Relaxed structures: Bi2Sb2Se3Te3

In Bi2Sb2Se3Te3, a fraction x of the Bi atoms was replaced by Sc. Every composition used one cell of 10 atoms with 2 of these sites, and the atoms and the lattice relaxed.

Bi2Sb2Se3Te3 (Pm), relaxed in PBE (VASP):
{"group": "Pm", "cell": {"a": 7.375, "b": 4.254, "c": 10.962, "beta": 103.45}, "sites": [["Bi", "1a", 0.4, 0, 0.1789], ["Bi", "1a", 0.5875, 0, 0.8142], ["Sb", "1b", 0.1102, 0.5, 0.8147], ["Sb", "1b", 0.9073, 0.5, 0.1924], ["Se", "1a", 0.2091, 0, 0.6703], ["Se", "1b", 0.2718, 0.5, 0.3228], ["Se", "1b", 0.4965, 0.5, 0.0016], ["Te", "1a", 0.8028, 0, 0.3563], ["Te", "1a", 0.9979, 0, 0.9969], ["Te", "1b", 0.7169, 0.5, 0.652]]}

Sc2Sb2Se3Te3 (Pm), relaxed in PBE (VASP):
{"group": "Pm", "cell": {"a": 7.142, "b": 4.071, "c": 11.01, "beta": 103.12}, "sites": [["Sb", "1b", 0.103, 0.5, 0.8051], ["Sb", "1b", 0.9048, 0.5, 0.1935], ["Sc", "1a", 0.3891, 0, 0.162], ["Sc", "1a", 0.5962, 0, 0.8412], ["Se", "1a", 0.2494, 0, 0.682], ["Se", "1b", 0.2912, 0.5, 0.2949], ["Se", "1b", 0.5036, 0.5, 0.0039], ["Te", "1a", 0.7656, 0, 0.344], ["Te", "1a", 0.9978, 0, 0.9953], ["Te", "1b", 0.6993, 0.5, 0.6782]]}
